Relaxed structures: UPdIn

One point defect at a time was put into UPdIn: In-on-Pd antisite (next to 6 In and 3 U); In vacancy; U vacancy. The perfect cell has 27 atoms. In each cell the atoms and the lattice relaxed.

UPdIn (P31m), spin-polarized, relaxed in PBEsol:
{"group": "P31m", "cell": {"a": 7.167, "c": 4.218}, "sites": [["In", "3c", 0, 0.2456, 0.5001], ["Pd", "1a", 0, 0, 0.0001], ["Pd", "2b", "1/3", "2/3", 0.4998], ["U", "3c", 0, 0.5757, 0]]}

A neutral In-on-Pd antisite (next to 6 In and 3 U) in UPdIn (P31m), 27-atom cell, spin-polarized, relaxed in PBEsol:
{"group": "R3m", "cell": {"a": 12.509, "c": 12.744}, "sites": [["In", "3a", 0, 0, 0.9972], ["In", "9b", 0.1628, 0.0814, 0.5027], ["In", "9b", 0.167, 0.0835, 0.1725], ["In", "9b", 0.1686, 0.0843, 0.8236], ["Pd", "3a", 0, 0, 0.3346], ["Pd", "3a", 0, 0, 0.6664], ["Pd", "18c", 0.0013, 0.3341, 0.1672], ["U", "9b", 0.0425, 0.5212, 0.6699], ["U", "9b", 0.0474, 0.5237, 0.3321], ["U", "9b", 0.0539, 0.527, 0.9988]]}

A neutral In vacancy in UPdIn (P31m), 27-atom cell, spin-polarized, relaxed in PBEsol:
26
Lattice="-3.5812 6.0647 4.3073 -3.4655 -6.0023 4.3143 7.0427 -0.0691 4.3073" pbc="T T T"
In -0.852 -1.477 2.082
In 1.75 0.007 2.148
In -0.869 1.519 2.148
U 1.524 2.64 4.242
Pd -3.424 -5.93 4.327
U 1.488 -2.617 4.268
U -3.01 -0.02 4.268
Pd -0.023 -0.041 4.259
U 4.008 0.023 4.348
U -1.984 3.482 4.348
U -1.909 -3.306 4.405
Pd 0.021 -3.903 6.441
Pd 3.514 -2.01 6.434
Pd -3.39 -1.933 6.441
In 1.582 -0.11 6.437
In -0.886 1.315 6.437
Pd -3.497 2.038 6.434
In 2.693 -4.572 6.493
In -5.306 0.047 6.493
Pd 3.481 1.933 6.53
Pd -0.067 3.981 6.53
In 2.612 4.523 6.536
U 1.431 -2.58 8.618
U -2.95 -0.051 8.618
Pd -0.03 -0.052 8.645
U 1.436 2.488 8.602

A neutral U vacancy in UPdIn (P31m), 27-atom cell, spin-polarized, relaxed in PBEsol:
26
Lattice="-3.7259 6.2748 4.107 -3.5582 -6.163 4.0808 7.297 -0.0893 4.107" pbc="T T T"
In 1.82 0.051 1.897
In -0.866 1.601 1.897
In -1.008 -1.745 2.406
Pd 0.072 0.124 4
U 1.534 2.657 3.994
U 1.719 -2.675 4.106
U 4.183 -0.119 4.095
U -3.176 0.151 4.106
U -2.195 3.563 4.095
In -0.957 -1.658 5.803
Pd 0.218 -4.145 6.145
Pd -3.699 -1.884 6.145
In 1.752 0.033 6.119
In -0.847 1.534 6.119
Pd 3.647 2.038 6.096
Pd -0.059 4.178 6.096
Pd 3.589 -2.012 6.195
Pd -3.537 2.102 6.195
In 2.936 -4.687 6.35
In -5.527 0.2 6.35
U 1.493 -2.517 8.184
U -2.927 0.035 8.184
Pd 0.031 0.054 8.23
U 1.515 2.624 8.267
Pd 3.389 5.87 8.326
In -0.893 -1.547 10.199
